Relaxed structures: BiFeO3

In BiFeO3, one Bi atom in 6 was replaced by Zn, Ag or Hf. All runs used one cell of 30 atoms, in which the atoms and the lattice relaxed.

Zn substituting for Bi in BiFeO3 (R3c), 1 in 6, spin-polarized, relaxed in r2SCAN:
30
Lattice="-5.4829 0 0 2.7415 -4.7483 0 0 0 13.7467" pbc="T T T"
O -3.675 -2.924 0.629
O -1.114 -1.721 0.629
O -3.436 -0.104 0.629
Fe 0 -3.166 1.445
Bi -2.741 -1.583 2.29
O 1.083 -4.257 2.907
O -1.487 -3.557 2.907
O 0.404 -1.682 2.907
Fe 0 0 3.78
Bi 0 -3.166 4.587
O -3.105 -3.246 5.208
O -1.12 -1.066 5.208
O -4 -0.437 5.208
Fe -2.741 -1.583 6.129
Bi 0 0 6.897
O -1.621 -2.656 7.542
O -4.231 -2.016 7.542
O -2.372 -0.076 7.542
Fe 0 -3.166 8.457
Bi -2.741 -1.583 9.246
O -1.109 -4.256 9.858
O 1.499 -3.581 9.858
O -0.39 -1.66 9.858
Fe 0 0 10.8
Bi 0 -3.166 11.571
O -2.268 -3.198 12.14
O -4.377 -1.185 12.14
O -1.579 -0.365 12.14
Fe -2.741 -1.583 13.033
Zn 0 0 13.736

Ag substituting for Bi in BiFeO3 (R3c), 1 in 6, spin-polarized, relaxed in r2SCAN:
30
Lattice="-5.5435 -0.0209 0.0632 2.7537 -4.7822 0.0325 -0.1579 -0.1839 13.5947" pbc="T T T"
Ag -2.793 -4.735 0.375
O 1.287 -2.925 0.742
O -1.513 -2.063 0.679
O -3.295 -0.186 0.679
Fe -0.177 -3.313 1.596
Bi -2.912 -1.713 2.334
O -1.615 -3.774 2.883
O 0.183 -1.897 2.909
O 0.954 -4.481 3
Fe -0.11 -0.15 3.79
Bi -0.102 -3.364 4.672
O -3.27 -3.41 5.216
O -1.215 -1.218 5.222
O -4.143 -0.571 5.183
Fe -2.871 -1.73 6.142
Bi -0.102 -0.131 6.894
O -1.758 -2.789 7.514
O -4.391 -2.114 7.504
O -2.461 -0.172 7.463
Fe -0.092 -3.274 8.395
Bi -2.837 -1.685 9.266
O 1.446 -3.65 9.745
O -0.448 -1.692 9.742
O -1.187 -4.329 9.822
Fe -2.836 -4.833 10.799
Bi -0.008 -3.201 11.481
O -2.409 -3.039 11.868
O -4.306 -1.223 11.967
O -1.535 -0.404 11.965
Fe -2.76 -1.594 12.829

Ag substituting for Bi in BiFeO3 (R3c), 1 in 6, spin-polarized, relaxed in PBEsol:
30
Lattice="-5.4998 -0.0216 0.0644 2.7312 -4.7613 0.026 -0.162 -0.1691 13.3889" pbc="T T T"
Ag -2.773 -4.699 0.396
O -1.47 -2.012 0.644
O 1.307 -2.928 0.712
O -3.287 -0.163 0.659
Fe -0.178 -3.293 1.56
Bi -2.9 -1.722 2.322
O -1.61 -3.73 2.841
O 0.208 -1.89 2.855
O 0.948 -4.473 2.955
Fe -0.112 -0.159 3.717
Bi -0.114 -3.351 4.644
O -3.254 -3.408 5.14
O -1.213 -1.242 5.14
O -4.113 -0.572 5.103
Fe -2.859 -1.736 6.037
Bi -0.11 -0.135 6.839
O -2.442 -0.178 7.337
O -1.764 -2.801 7.4
O -4.376 -2.113 7.379
Fe -0.099 -3.276 8.239
Bi -2.821 -1.694 9.197
O 1.438 -3.63 9.574
O -0.459 -1.673 9.571
O -1.176 -4.314 9.667
Fe -2.815 -4.812 10.629
Bi -0.021 -3.155 11.342
O -2.373 -2.947 11.61
O -4.306 -1.176 11.777
O -1.509 -0.349 11.784
Fe -2.739 -1.54 12.638

Hf substituting for Bi in BiFeO3 (R3c), 1 in 6, spin-polarized, relaxed in r2SCAN:
30
Lattice="-5.5306 0 0 2.7653 -4.7897 0 0 0 13.9203" pbc="T T T"
O -3.633 -3.058 0.678
O -1.066 -1.617 0.678
O -3.597 -0.115 0.678
Fe 0 -3.193 1.558
Bi -2.765 -1.597 2.346
O 1.07 -4.353 3.004
O -1.539 -3.54 3.004
O 0.469 -1.687 3.004
Fe 0 0 3.869
Bi 0 -3.193 4.648
O -3.144 -3.276 5.303
O -1.122 -1.085 5.303
O -4.03 -0.429 5.303
Fe -2.765 -1.597 6.2
Bi 0 0 6.964
O -1.641 -2.677 7.627
O -4.264 -2.03 7.627
O -2.392 -0.082 7.627
Fe 0 -3.193 8.524
Bi -2.765 -1.597 9.289
O -1.121 -4.282 9.95
O 1.504 -3.62 9.95
O -0.382 -1.678 9.95
Fe 0 0 10.825
Bi 0 -3.193 11.625
O -2.337 -3.309 12.309
O -4.463 -1.111 12.309
O -1.496 -0.369 12.309
Fe -2.765 -1.597 13.169
Hf 0 0 13.804

Hf substituting for Bi in BiFeO3 (R3c), 1 in 6, spin-polarized, relaxed in PBEsol:
30
Lattice="-5.5013 0 0 2.7507 -4.7643 0 0 0 13.7125" pbc="T T T"
O -3.659 -3.037 0.66
O -1.042 -1.65 0.66
O -3.551 -0.077 0.66
Fe 0 -3.176 1.552
Bi -2.751 -1.588 2.349
O 1.051 -4.327 2.942
O -1.522 -3.511 2.942
O 0.471 -1.691 2.942
Fe 0 0 3.798
Bi 0 -3.176 4.649
O -3.148 -3.256 5.204
O -1.107 -1.098 5.204
O -3.997 -0.41 5.204
Fe -2.751 -1.588 6.089
Bi 0 0 6.901
O -1.644 -2.685 7.499
O -4.254 -1.998 7.499
O -2.354 -0.081 7.499
Fe 0 -3.176 8.378
Bi -2.751 -1.588 9.189
O -1.104 -4.276 9.795
O 1.504 -3.583 9.795
O -0.4 -1.67 9.795
Fe 0 0 10.648
Bi 0 -3.176 11.486
O -2.322 -3.289 12.126
O -4.438 -1.109 12.126
O -1.492 -0.367 12.126
Fe -2.751 -1.588 12.982
Hf 0 0 13.612
